Relaxed structures: La2ScV

In La2ScV, every V atom was replaced by Ti, Hf or Ta. Each began in the structure of La2ScV, and the atoms and the lattice relaxed within its symmetry.

La2ScV (Pmm2), spin-polarized, unstable to distortion according to a learned potential, relaxed in LDA (Quantum ESPRESSO) (doubtful):
{"group": "Pmm2", "cell": {"a": 3.429, "b": 4.996, "c": 5.671}, "sites": [["La", "1b", 0, 0.5, 0.6795], ["La", "1d", 0.5, 0.5, 0.1294], ["Sc", "1c", 0.5, 0, 0.4948], ["V", "1a", 0, 0, 0.0295]]}

La2ScTa (Pmm2), unstable to distortion according to a learned potential, relaxed in LDA (Quantum ESPRESSO) (doubtful):
{"group": "Pmm2", "cell": {"a": 3.14, "b": 5.405, "c": 5.781}, "sites": [["La", "1b", 0, 0.5, 0.701], ["La", "1d", 0.5, 0.5, 0.1649], ["Sc", "1c", 0.5, 0, 0.471], ["Ta", "1a", 0, 0, 0.9965]]}

La2ScTa (Pmm2), held on the lattice of La2ScV, relaxed in LDA (Quantum ESPRESSO) (doubtful):
{"group": "Pmm2", "cell": {"a": 3.43, "b": 4.996, "c": 5.669}, "sites": [["La", "1b", 0, 0.5, 0.6677], ["La", "1d", 0.5, 0.5, 0.116], ["Sc", "1c", 0.5, 0, 0.5091], ["Ta", "1a", 0, 0, 0.0405]]}
